LuFe2SiC (Cmcm)

The starting structure is that of TbFe2SiC (Cmcm), with Tb replaced by Lu.

Method
VASP relaxed the atoms and the lattice in PBE, with PBE PAW potentials (C, Si, Fe_pv, Lu_3), a 520 eV cutoff, Gaussian smearing of 0.1 eV and 8×8×4 k-points along the computed cell's own vectors. The spins are collinear and spin–orbit coupling is left out, so no moment has an orbital part. An atom's moment is the part within a sphere round it, so the atoms' moments needn't add up to the cell's. In a test, a search of spin orders like the one below ended with antiparallel spins for three in four known antiferromagnets, and with parallel ones for seven in eight ferromagnets.

Computing times, on virtual CPUs of a shared Intel Xeon server
Method | k-points | Work | Runs | Total CPU time
PBE (VASP) | 8×8×4 | 1 cell of 10 atoms, relaxed | 5 | 3.3 h
A total includes any relaxation, mostly from another method's geometry, and further runs for band edges, spin states, other properties or references, whose cells and meshes can differ.

The PBE formation energy is against the pure elements, each relaxed by the same method, and has no fitted corrections. In a test on known compounds, such values lay typically 0.05 eV per atom from measured enthalpies, and over 0.18 in one case of ten. It doesn't show whether the crystal is stable against other compounds.

Results
Property | Method and value
Net spin moment of the 10-atom cell | PBE gives 0.01 μB
Formation energy | PBE gives −0.550 eV/atom
Volume | PBE gives 12.71 Å³ per atom

In PBE the state given has no atom with a moment of 0.1 μB or more, and no gap or one of under 0.1 eV. Its spins started with sizes of 3 μB on Fe. The crystal was first relaxed from a start with parallel spins, and two other patterns of signs were then tried at that geometry. The first state is the one given. The nearest other had antiparallel spins that cancel, and lay within 1 meV per atom of Fe of it, above or below. So small a difference leaves the true order open. The relaxation kept the symmetry of the atoms and their starting spins. Any distortions of under 0.02 Å were then averaged out.

Structure
The crystal is orthorhombic (Cmcm). Its 10-atom cell in extended XYZ format, in Å:
10
Lattice="1.8335 -5.1918 0 1.8335 5.1918 0 0 0 6.6748" pbc="T T T"
C 0 0 3.337
C 0 0 0
Si 1.834 2.402 5.006
Si 1.834 -2.402 1.669
Fe 1.834 -3.481 3.749
Fe 1.834 3.481 2.925
Fe 1.834 3.481 0.412
Fe 1.834 -3.481 6.263
Lu 1.834 -0.507 5.006
Lu 1.834 0.507 1.669

Spin moments in μB, in the same order of atoms:
PBE: 0.00 0.00 0.00 0.00 0.00 0.00 0.00 0.00 0.00 0.00